Crystal record: Gd3Co2Ni7 (R-3m)

The starting structure is that of NdNi3 (R-3m), with Nd replaced by Gd, and the Ni on one of its sites replaced by Co.

Method
VASP relaxed the atoms and the lattice in PBE+U, with PBE PAW potentials (Co, Ni_pv, Gd), a 520 eV cutoff, Gaussian smearing of 0.1 eV, U = 6 eV on Gd f and 6×6×6 k-points along the computed cell's own vectors. The spins are collinear and spin–orbit coupling is left out, so no moment has an orbital part. An atom's moment is the part within a sphere round it, so the atoms' moments needn't add up to the cell's. In a test, such moments on V to Ni lay typically 0.2 to 0.4 μB from measured ordered moments. In a test, a search of spin orders like the one below ended with antiparallel spins for three in four known antiferromagnets, and with parallel ones for seven in eight ferromagnets.

Computing times, on virtual CPUs of a shared server
Method | k-points | Work | Runs | Total CPU time
PBE+U (VASP) | 6×6×6 | 1 cell of 12 atoms, relaxed | 5 | 130 h
A total includes any relaxation, mostly from another method's geometry, and further runs for band edges, spin states, other properties or references, whose cells and meshes can differ.

The PBE+U formation energy is against the pure elements, each relaxed by the same method, and has no fitted corrections. In a test on known compounds, such values lay typically 0.05 eV per atom from measured enthalpies, and over 0.18 in one case of ten. It doesn't show whether the crystal is stable against other compounds.

Structure
The crystal is trigonal (R-3m). Its 12-atom cell in fractional coordinates:
a, b, c = 4.988, 4.988, 8.676 Å; α, β, γ = 106.71°, 106.71°, 60°
Co 0.6672 0.6672 0.0017
Co 0.3328 0.3328 0.9983
Ni 0.9188 0.4195 0.7578
Ni 0.4195 0.4195 0.7578
Ni 0.4195 0.9188 0.7578
Ni 0.0812 0.5805 0.2422
Ni 0.5805 0.5805 0.2422
Ni 0.5805 0.0812 0.2422
Ni 0.5 0.5 0.5
Gd 0.8618 0.8618 0.5853
Gd 0.1382 0.1382 0.4147
Gd 0 0 0

Spin moments in μB, in the same order of atoms:
PBE+U: −1.46 −1.46 −0.32 −0.32 −0.32 −0.32 −0.32 −0.32 −0.10 6.99 6.99 6.99

Results
Property | Method and value
Net spin moment of the 12-atom cell | PBE+U gives 17.60 μB
Formation energy | PBE+U gives −0.296 eV/atom
Volume | PBE+U gives 14.69 Å³ per atom

In PBE+U the state given has antiparallel spins that don't cancel, and no gap or one of under 0.1 eV. Its spins started with sizes of 2.5 μB on Co, 1.5 μB on Ni and 7 μB on Gd. The crystal was first relaxed from a start with the spin of Gd opposed to those of the 3d metals, and one other pattern of signs was then tried at that geometry. The first state is the one given. The other had parallel spins, with a net moment of 25.08 μB for this cell, and lay 37 meV per atom of Co or Gd above it. An order that wasn't tried may lie lower. The relaxation kept the symmetry of the atoms and their starting spins. Any distortions of under 0.02 Å were then averaged out.